Relaxed structures: SiC

The amount of Mn in SiC was varied, by putting it in place of one Si atom (site 1 of 7) in cells of 56 and 14 atoms. In each cell the atoms and the lattice relaxed.

Mn substituting for Si (site 1 of 7) in SiC (R3m), 3.57% Mn, spin-polarized, relaxed in r2SCAN (our DFT code):
{"group": "R3m", "cell": {"a": 6.165, "c": 52.997}, "sites": [["C", "3a", 0, 0, 0.0374], ["C", "3a", 0, 0, 0.1311], ["C", "3a", 0, 0, 0.2732], ["C", "3a", 0, 0, 0.4169], ["C", "3a", 0, 0, 0.5594], ["C", "3a", 0, 0, 0.6548], ["C", "3a", 0, 0, 0.8452], ["C", "9b", 0, 0.5, 0.8452], ["C", "9b", 0.0002, 0.5001, 0.1311], ["C", "9b", 0.0003, 0.5002, 0.2738], ["C", "9b", 0.0005, 0.5002, 0.5593], ["C", "9b", 0.001, 0.5005, 0.4171], ["C", "9b", 0.1668, 0.3336, 0.3692], ["C", "9b", 0.1725, 0.345, 0.9876], ["Mn", "3a", 0, 0, 0], ["Si", "3a", 0, 0, 0.0953], ["Si", "3a", 0, 0, 0.2377], ["Si", "3a", 0, 0, 0.3811], ["Si", "3a", 0, 0, 0.5237], ["Si", "3a", 0, 0, 0.619], ["Si", "3a", 0, 0, 0.8095], ["Si", "9b", 0.0001, 0.5, 0.8096], ["Si", "9b", 0.0002, 0.5001, 0.238], ["Si", "9b", 0.0003, 0.5001, 0.5237], ["Si", "9b", 0.0008, 0.5004, 0.3813], ["Si", "9b", 0.1667, 0.3334, 0.4288], ["Si", "9b", 0.167, 0.3341, 0.9521], ["Si", "9b", 0.1676, 0.3353, 0.3336]]}

Mn substituting for Si (site 1 of 7) in SiC (R3m), 3.57% Mn, spin-polarized, relaxed in PBEsol (our DFT code):
{"group": "R3m", "cell": {"a": 6.162, "c": 52.954}, "sites": [["C", "3a", 0, 0, 0.1548], ["C", "3a", 0, 0, 0.3452], ["C", "3a", 0, 0, 0.4406], ["C", "3a", 0, 0, 0.5831], ["C", "3a", 0, 0, 0.7265], ["C", "3a", 0, 0, 0.869], ["C", "3a", 0, 0, 0.9631], ["C", "9b", 0.0002, 0.5001, 0.9641], ["C", "9b", 0.0072, 0.5036, 0.3455], ["C", "9b", 0.1667, 0.3334, 0.4881], ["C", "9b", 0.1668, 0.3335, 0.2023], ["C", "9b", 0.1668, 0.3337, 0.774], ["C", "9b", 0.1669, 0.3338, 0.0595], ["C", "9b", 0.167, 0.334, 0.9163], ["Mn", "3a", 0, 0, 0], ["Si", "3a", 0, 0, 0.1905], ["Si", "3a", 0, 0, 0.381], ["Si", "3a", 0, 0, 0.4763], ["Si", "3a", 0, 0, 0.6189], ["Si", "3a", 0, 0, 0.7622], ["Si", "3a", 0, 0, 0.9047], ["Si", "9b", 0, 0.5, 0.9046], ["Si", "9b", 0.0024, 0.5012, 0.9997], ["Si", "9b", 0.1667, 0.3334, 0.5238], ["Si", "9b", 0.1668, 0.3335, 0.8096], ["Si", "9b", 0.1668, 0.3336, 0.7145], ["Si", "9b", 0.1668, 0.3336, 0.0953], ["Si", "9b", 0.1671, 0.3341, 0.9522]]}

Mn substituting for Si (site 1 of 7) in SiC (R3m), 3.57% Mn, spin-polarized, relaxed in HSE06 (our DFT code):
{"group": "R3m", "cell": {"a": 6.157, "c": 52.935}, "sites": [["C", "3a", 0, 0, 0.0377], ["C", "3a", 0, 0, 0.1311], ["C", "3a", 0, 0, 0.273], ["C", "3a", 0, 0, 0.4169], ["C", "3a", 0, 0, 0.5594], ["C", "3a", 0, 0, 0.6548], ["C", "3a", 0, 0, 0.8451], ["C", "9b", 0, 0.5, 0.8452], ["C", "9b", 0.0003, 0.5002, 0.1311], ["C", "9b", 0.0003, 0.5002, 0.2738], ["C", "9b", 0.0006, 0.5003, 0.5593], ["C", "9b", 0.0012, 0.5006, 0.4171], ["C", "9b", 0.1668, 0.3336, 0.3692], ["C", "9b", 0.1741, 0.3482, 0.9875], ["Mn", "3a", 0, 0, 0.0001], ["Si", "3a", 0, 0, 0.0953], ["Si", "3a", 0, 0, 0.2376], ["Si", "3a", 0, 0, 0.3812], ["Si", "3a", 0, 0, 0.5237], ["Si", "3a", 0, 0, 0.619], ["Si", "3a", 0, 0, 0.8095], ["Si", "9b", 0, 0.5, 0.0955], ["Si", "9b", 0.0001, 0.5, 0.8096], ["Si", "9b", 0.0002, 0.5001, 0.2379], ["Si", "9b", 0.0004, 0.5002, 0.5237], ["Si", "9b", 0.0011, 0.5006, 0.3814], ["Si", "9b", 0.1674, 0.3348, 0.952], ["Si", "9b", 0.1677, 0.3353, 0.3336]]}

Mn substituting for Si (site 1 of 7) in SiC (R3m), 14.3% Mn, spin-polarized, relaxed in r2SCAN (our DFT code):
14
Lattice="-3.082 0 0 1.541 -2.6691 0 1.541 0.8897 17.8248" pbc="T T T"
C -1.541 -0.89 0.732
Si -1.541 -0.89 2.619
C 0 -1.779 3.239
Si 0 -1.779 5.139
C -1.541 -0.89 5.764
Si -1.541 -0.89 7.659
C 0 0 8.279
Si 0 0 10.174
C 0 -1.779 10.794
Si 0 -1.779 12.69
C 1.541 -0.89 13.301
Si 1.541 -0.89 15.216
C 0 -1.779 15.797
Mn 0 -1.779 17.802

Mn substituting for Si (site 1 of 7) in SiC (R3m), 14.3% Mn, spin-polarized, relaxed in PBEsol (our DFT code) (doubtful):
14
Lattice="-3.0739 0 0 1.5369 -2.6621 0 1.5369 0.8874 17.6874" pbc="T T T"
C -1.537 -0.887 0.64
Si -1.537 -0.887 2.546
C 0 -1.775 3.172
Si 0 -1.775 5.07
C -1.537 -0.887 5.697
Si -1.537 -0.887 7.591
C 0 0 8.213
Si 0 0 10.108
C 0 -1.775 10.73
Si 0 -1.775 12.625
C 1.537 -0.887 13.242
Si 1.537 -0.887 15.151
C 0 -1.775 15.74
Mn -1.537 0.887 17.682

Mn substituting for Si (site 1 of 7) in SiC (R3m), 14.3% Mn, spin-polarized, relaxed in HSE06 (our DFT code):
14
Lattice="-3.0784 0 0 1.5392 -2.6659 0 1.5392 0.8886 17.8667" pbc="T T T"
C -1.539 -0.889 0.775
Si -1.539 -0.889 2.655
C 0 -1.777 3.269
Si 0 -1.777 5.166
C -1.539 -0.889 5.789
Si -1.539 -0.889 7.682
C 0 0 8.299
Si 0 0 10.192
C 0 -1.777 10.81
Si 0 -1.777 12.704
C 1.539 -0.889 13.312
Si 1.539 -0.889 15.223
C 0 -1.777 15.799
Mn 0 -1.777 17.834

Mn substituting for Si (site 1 of 7) in SiC (R3m), 14.3% Mn, spin-polarized, relaxed in LDA (CP2K) (doubtful):
14
Lattice="-3.0467 0 0 1.5233 -2.6385 0 1.5233 0.8795 17.547" pbc="T T T"
C -1.523 -0.879 0.639
Si -1.523 -0.879 2.526
C 0 -1.759 3.148
Si 0 -1.759 5.031
C -1.523 -0.879 5.654
Si -1.523 -0.879 7.532
C 0 0 8.148
Si 0 0 10.027
C 0 -1.759 10.644
Si 0 -1.759 12.522
C 1.523 -0.879 13.135
Si 1.523 -0.879 15.029
C 0 -1.759 15.613
Mn -1.523 0.879 17.543
